Crystal record: Hf3Zr2ScCoBi2 (Ama2)

This crystal was built from Hf6GaBi2 (P-62m) by replacing 33.3% of the Hf by Zr in an ordered pattern, then replacing Ga by Co, then replacing 25% of the Hf by Sc in an ordered pattern.

How was it computed?
The geometry is from r2SCAN (500 eV cutoff) under symmetry constraints. Values from the hybrid HSE06 and PBEsol follow a separate relaxation.

Computing times, on virtual CPUs of a shared AMD EPYC server
Method | k-points | One run
r2SCAN | 5×5×5 | 3.3 min on 2 CPUs
PBEsol | 5×5×5 | 1.8 min on 2 CPUs
r2SCAN+rVV10 | 5×5×5 | 1.7 min on 2 CPUs
HSE06 | 5×5×5 | 1.9 min on 16 CPUs
One run is the wall time to compute the 18-atom cell from scratch, at fixed geometry with those k-points, plus any analysis of its bands, orbitals and charges, which differs between methods.

The properties listed below are for a state with no moment on Co. HSE06 tends to make a metal's bands too wide and its moments too large, so a GGA is often nearer to measurement. The density of states is a broadened average over interpolated bands, and can be 20% or more from the value at the Fermi level itself.

Where are the atoms?
data_Hf3Zr2ScCoBi2
_symmetry_space_group_name_H-M 'Ama2'
_symmetry_Int_Tables_number 40
_cell_length_a 7.342
_cell_length_b 13.615
_cell_length_c 7.785
_cell_angle_alpha 90
_cell_angle_beta 90
_cell_angle_gamma 90
loop_
_atom_site_label
_atom_site_fract_x
_atom_site_fract_y
_atom_site_fract_z
Co1 0 0 0.9929
Zr1 0.5023 0.1948 0.1962
Hf1 0 0 0.6125
Sc1 0.25 0.3821 0.3831
Hf2 0.25 0.1158 0.8847
Hf3 0.75 0.0003 0.2314
Bi1 0.25 0.3337 0.0025
Bi2 0.25 0.1662 0.5005

What does the calculation predict?
Method | Formation energy (eV/atom) | Volume per atom (Å³) | Density of states within 0.4 eV of E_F (states/eV per atom)
r2SCAN | −0.351 | 21.62 | 0.81
HSE06 | −0.329 | 21.50 | 0.61
PBEsol | −0.374 | 21.05 | 0.88

It has no band gap in r2SCAN, and the states at the Fermi level are mainly Hf d and Zr d. It has none in HSE06 either.

What is known of its stability?
At 0 K, the machine-learned potential MACE-MPA-0 finds no imaginary vibration at the zone centre. Its r2SCAN energy of mixing from Hf4Zr2CoBi2 and Zr2Sc4CoBi2 in the Amm2 structure is +22 meV/atom.